Relaxed structures: MoN

In MoN, every N atom was replaced by C or P. Each began in the structure of MoN, and the atoms and the lattice relaxed within its symmetry.

MoC (P-6m2), held on the lattice of MoN, relaxed in PBEsol (Quantum ESPRESSO):
{"group": "P-6m2", "cell": {"a": 2.842, "c": 2.823}, "sites": [["C", "1f", "2/3", "1/3", 0.5], ["Mo", "1a", 0, 0, 0]]}
